Computed properties of Hg8Se5Te3 (P3m1)

Hg8Se5Te3 was modelled from Cd8Se5Te3 (P3m1; itself made from CdSe by substitution) by replacing Cd by Hg.

We optimised the atoms and lattice with plane-wave r2SCAN in our DFT code, keeping the symmetry. For comparison we relaxed it with PBEsol (our DFT code).

Computing times, on virtual CPUs of a shared AMD EPYC server
Method | k-points | One run
r2SCAN (our DFT code) | 7×7×1 | 1.9 min on 2 CPUs
PBEsol (our DFT code) | 7×7×1 | 91 s on 1 CPU
HISS (our DFT code) | 4×4×1 | 3.1 min on 4 CPUs
HSE06 (VASP) | 4×4×1 | not given
One run is the wall time to compute the 16-atom cell from scratch, at fixed geometry with those k-points, plus any analysis of its bands, orbitals and charges, which differs between methods.

For the thermal conductivity, force constants were fitted to randomly displaced supercells, with k-meshes of their own, for the phonons' Boltzmann equation with three-phonon, four-phonon and isotope scattering. The crystal is perfect, ordered and at its 0 K volume, and conduction and scattering by electrons are left out. With PBEsol, half of about 90 measured crystals came within a fifth and nine in ten within a factor of 1.7, not counting the softest and most anharmonic, for which no value is given. Heat that tunnels between modes is added, by Wigner's formula. Where a gap was too narrow for Born charges, long-range dipole forces are left out, which in tests changed a value by up to about 10%. Where vibrations are sensitive to thermal motion, as here, PBEsol has typically come out a sixth too low. A random alloy can conduct several times less than an ordered one, and tens of times less if its masses differ widely.

The crystal is trigonal (P3m1). Its primitive cell in extended XYZ format, in Å:
16
Lattice="4.4754 0 0 -2.2377 3.8758 0 0 0 29.3056" pbc="T T T"
Se 2.238 1.292 2.607
Se 0 0 13.957
Se 0 0 20.973
Se 2.238 1.292 17.466
Se 0 0 28.406
Hg 0 0 3.433
Hg 2.238 1.292 7.381
Hg 0 0 11.289
Hg 2.238 1.292 14.78
Hg 0 0 18.284
Hg 2.238 1.292 21.808
Hg 0 0 25.728
Hg 2.238 1.292 29.216
Te 0 0 6.289
Te 2.238 1.292 10.203
Te 2.238 1.292 24.654

Property | r2SCAN | PBEsol
Formation energy (eV/atom) | −0.215 | −0.166
Volume per atom (Å³) | 31.77 | 30.94
Mean lattice thermal conductivity at 300 K (W/(m K)) | n/a | 0.59
Bulk modulus (GPa) | n/a | 47

It has no band gap in r2SCAN.

At 0 K, r2SCAN finds no imaginary vibration at the zone centre, though the machine-learned potential PET-OMAD-S finds a vibration that is very soft or unstable.